Computed properties of Mn2AsPSe8 (P-1)

Mn2AsPSe8 was derived from MnAsSe4 (C2/m) by replacing 50% of the As by P in an ordered pattern.

Structure relaxed by r2SCAN+rVV10 in our DFT code. Also run on that structure: vdW-DF-cx (VASP). Relaxed separately: rVV10 (our DFT code).

Computing times, on virtual CPUs of a shared AMD EPYC server
Method | k-points | One run
r2SCAN+rVV10 (our DFT code) | 5×5×5 | 92 s on 4 CPUs
rVV10 (our DFT code) | 5×5×5 | 3.7 min on 2 CPUs
vdW-DF-cx (VASP) | 5×5×5 | not given
r2SCAN+SOC (VASP) | 5×5×5 | not given
r2SCAN (VASP) | 5×5×5 | not given
MGGAC (VASP) | 5×5×5 | not given
HSE06 (our DFT code) | 5×5×5 | 2.3 min on 16 CPUs
HSEsol (our DFT code) | 3×3×3 | 1.8 min on 4 CPUs
PBEsol+DMFT (w2dynamics) | 6×6×6 | not given
One run is the wall time to compute the 12-atom cell from scratch, at fixed geometry with those k-points, plus any analysis of its bands, orbitals and charges, which differs between methods. DMFT's k-points and times are for primitive cells, which can have fewer atoms, and one run covers its bands and all the iterations of its loop.

r2SCAN+rVV10 tends to overstate a metal's moments. The formation energy's elemental references include antiferromagnetic fcc Mn and orthorhombic P. The density of states is a broadened average over interpolated bands, and can be 20% or more from the value at the Fermi level itself. Bulk Mn2AsPSe8 was computed with parallel spins. At its relaxed geometry under rVV10, the lower of two antiparallel starts ends about 45 meV per magnetic atom higher, and no other order was tried.

Property | Method and value
Formation energy (eV/atom) | r2SCAN+rVV10 gives −0.357, rVV10 gives −0.209
Spin moment per atom (μB) | r2SCAN+rVV10 gives 0.40, rVV10 gives 0.38, vdW-DF-cx gives 0.38
Volume per atom (Å³) | r2SCAN+rVV10 gives 21.79, rVV10 gives 22.31
Density of states within 0.4 eV of E_F (states/eV per atom) | r2SCAN+rVV10 gives 0.28, rVV10 gives 0.38, vdW-DF-cx gives 0.37

It has no band gap in r2SCAN+rVV10, and the states at the Fermi level are mainly Se p. It has none in HSE06 either. Dynamical mean-field theory (PBEsol+DMFT in w2dynamics; U = 6 eV and J = 0.76 eV on Mn d; a static U of 2 eV on As p and 2 eV on P p and 3 eV on Se p) describes the paramagnet at 600 K. Such results depend on U and J, and some true Mott insulators stay metals. The paramagnet is a bad metal, in which d electrons of Mn scatter too strongly to form quasiparticles, so it has no mass enhancement. It has unscreened d moments of up to 2.7 μB.

At 0 K, r2SCAN+rVV10 finds no imaginary vibration at the zone centre.

The crystal is triclinic (P-1). Its primitive cell in extended XYZ format, in Å:
12
Lattice="6.042 1.7709 -0.0784 0.0005 7.0827 0.0008 -0.9171 3.5419 6.1216" pbc="T T T"
Mn 0 0 0
Mn 0 3.541 0
P -0.458 5.312 3.061
As -0.459 1.771 3.061
Se 1.13 7.01 2.175
Se 1.134 3.614 2.177
Se 3.995 5.385 3.869
Se 3.991 8.782 3.867
Se 4.524 7.084 0.75
Se 4.492 3.54 0.659
Se 0.601 5.311 5.294
Se 0.634 8.855 5.385